Relaxed structures: AlGaN2

In AlGaN2, one Ga atom in 9 was replaced by Si, Zn or Pb. All runs used one cell of 36 atoms, in which the atoms and the lattice relaxed.

Pb substituting for Ga in AlGaN2 (P3m1), 1 in 9, spin-polarized, relaxed in r2SCAN (VASP):
{"group": "R3m", "cell": {"a": 9.52, "c": 15.531}, "sites": [["Al", "9b", 0.2197, 0.4394, 0.0041], ["Al", "9b", 0.2207, 0.4414, 0.6614], ["Al", "9b", 0.2218, 0.1109, 0.6674], ["Ga", "3a", 0, 0, 0.5005], ["Ga", "3a", 0, 0, 0.8337], ["Ga", "18c", 0.0029, 0.3338, 0.4991], ["N", "3a", 0, 0, 0.0159], ["N", "3a", 0, 0, 0.3712], ["N", "3a", 0, 0, 0.7043], ["N", "9b", 0.2084, 0.4169, 0.8844], ["N", "9b", 0.2209, 0.4418, 0.54], ["N", "9b", 0.2218, 0.4437, 0.2102], ["N", "18c", 0.0002, 0.3357, 0.3722], ["Pb", "3a", 0, 0, 0.1643]]}

Pb substituting for Ga in AlGaN2 (P3m1), 1 in 9, spin-polarized, relaxed in PBEsol (VASP):
{"group": "R3m", "cell": {"a": 9.524, "c": 15.516}, "sites": [["Al", "9b", 0.2197, 0.4395, 0.0043], ["Al", "9b", 0.2206, 0.4412, 0.6616], ["Al", "9b", 0.2218, 0.1109, 0.6674], ["Ga", "3a", 0, 0, 0.5004], ["Ga", "3a", 0, 0, 0.8336], ["Ga", "18c", 0.003, 0.3338, 0.4991], ["N", "3a", 0, 0, 0.0171], ["N", "3a", 0, 0, 0.3714], ["N", "3a", 0, 0, 0.7045], ["N", "9b", 0.2083, 0.4166, 0.884], ["N", "9b", 0.2211, 0.4421, 0.5397], ["N", "9b", 0.2219, 0.4437, 0.2096], ["N", "18c", 0.0003, 0.3357, 0.3724], ["Pb", "3a", 0, 0, 0.1647]]}
